Relaxed structures: Co7Ni2

One point defect at a time was put into Co7Ni2: Co vacancy (next to 6 Co and 6 Ni); Ni-on-Co antisite (next to 6 Co and 6 Ni); Ni vacancy. The perfect cell has 27 atoms. Its lattice was held, and the atoms relaxed.

A neutral Co vacancy (next to 6 Co and 6 Ni) in Co7Ni2 (P-31m), 27-atom cell, spin-polarized, relaxed in r2SCAN:
{"group": "R-3m", "cell": {"a": 7.406, "c": 18.201}, "sites": [["Co", "6c", 0, 0, 0.3334], ["Co", "18h", 0.1102, 0.5551, 0.2223], ["Co", "18h", 0.1102, 0.5551, 0.8887], ["Co", "18h", 0.1109, 0.2218, 0.8892], ["Ni", "18f", 0, 0.3326, 0]]}

A neutral Co vacancy (next to 6 Co and 6 Ni) in Co7Ni2 (P-31m), 27-atom cell, spin-polarized, relaxed in PBEsol:
{"group": "R-3m", "cell": {"a": 7.35, "c": 18.011}, "sites": [["Co", "6c", 0, 0, 0.3333], ["Co", "18h", 0.1102, 0.5551, 0.2219], ["Co", "18h", 0.1107, 0.2213, 0.8882], ["Co", "18h", 0.1109, 0.5554, 0.8887], ["Ni", "18f", 0, 0.3324, 0]]}

A neutral Co vacancy (next to 6 Co and 6 Ni) in Co7Ni2 (P-31m), 27-atom cell, spin-polarized, relaxed in r2SCAN+rVV10:
{"group": "R-3m", "cell": {"a": 7.381, "c": 18.138}, "sites": [["Co", "6c", 0, 0, 0.3333], ["Co", "18h", 0.1103, 0.5551, 0.8887], ["Co", "18h", 0.1103, 0.5551, 0.2223], ["Co", "18h", 0.1108, 0.2216, 0.8893], ["Ni", "18f", 0, 0.3324, 0]]}

A neutral Ni-on-Co antisite (next to 6 Co and 6 Ni) in Co7Ni2 (P-31m), 27-atom cell, spin-polarized, relaxed in r2SCAN:
{"group": "R-3m", "cell": {"a": 7.406, "c": 18.201}, "sites": [["Co", "6c", 0, 0, 0.3335], ["Co", "18h", 0.1104, 0.5552, 0.5549], ["Co", "18h", 0.1106, 0.5553, 0.8885], ["Co", "18h", 0.1111, 0.5555, 0.2217], ["Ni", "3a", 0, 0, 0], ["Ni", "18f", 0, 0.3343, 0]]}

A neutral Ni-on-Co antisite (next to 6 Co and 6 Ni) in Co7Ni2 (P-31m), 27-atom cell, spin-polarized, relaxed in PBEsol:
{"group": "R-3m", "cell": {"a": 7.35, "c": 18.011}, "sites": [["Co", "6c", 0, 0, 0.3331], ["Co", "18h", 0.1108, 0.2217, 0.555], ["Co", "18h", 0.111, 0.2221, 0.8879], ["Co", "18h", 0.1111, 0.2221, 0.2216], ["Ni", "3a", 0, 0, 0], ["Ni", "18f", 0, 0.3341, 0]]}

A neutral Ni-on-Co antisite (next to 6 Co and 6 Ni) in Co7Ni2 (P-31m), 27-atom cell, spin-polarized, relaxed in r2SCAN+rVV10:
{"group": "R-3m", "cell": {"a": 7.381, "c": 18.138}, "sites": [["Co", "6c", 0, 0, 0.3335], ["Co", "18h", 0.1105, 0.5552, 0.5549], ["Co", "18h", 0.1106, 0.5553, 0.8885], ["Co", "18h", 0.1111, 0.5555, 0.2218], ["Ni", "3a", 0, 0, 0], ["Ni", "18f", 0, 0.3343, 0]]}

A neutral Ni vacancy in Co7Ni2 (P-31m), 27-atom cell, spin-polarized, relaxed in r2SCAN:
{"group": "R32", "cell": {"a": 7.406, "c": 18.201}, "sites": [["Co", "9d", 0, 0.6693, 0], ["Co", "18f", 0.11, 0.2209, 0.8887], ["Co", "18f", 0.1102, 0.5545, 0.2221], ["Co", "18f", 0.1105, 0.222, 0.2222], ["Ni", "6c", 0, 0, 0.3334], ["Ni", "9d", 0, 0.3311, 0]]}

A neutral Ni vacancy in Co7Ni2 (P-31m), 27-atom cell, spin-polarized, relaxed in PBEsol:
{"group": "R32", "cell": {"a": 7.35, "c": 18.011}, "sites": [["Co", "9e", 0, 0.6692, 0.5], ["Co", "18f", 0.1098, 0.5549, 0.7217], ["Co", "18f", 0.1106, 0.5556, 0.3885], ["Co", "18f", 0.1107, 0.8892, 0.3884], ["Ni", "6c", 0, 0, 0.1665], ["Ni", "9e", 0, 0.3312, 0.5]]}

A neutral Ni vacancy in Co7Ni2 (P-31m), 27-atom cell, spin-polarized, relaxed in r2SCAN+rVV10:
{"group": "R32", "cell": {"a": 7.381, "c": 18.138}, "sites": [["Co", "9e", 0, 0.6697, 0.5], ["Co", "18f", 0.1099, 0.2208, 0.3888], ["Co", "18f", 0.1103, 0.5546, 0.7221], ["Co", "18f", 0.1106, 0.222, 0.7222], ["Ni", "6c", 0, 0, 0.1665], ["Ni", "9e", 0, 0.3311, 0.5]]}
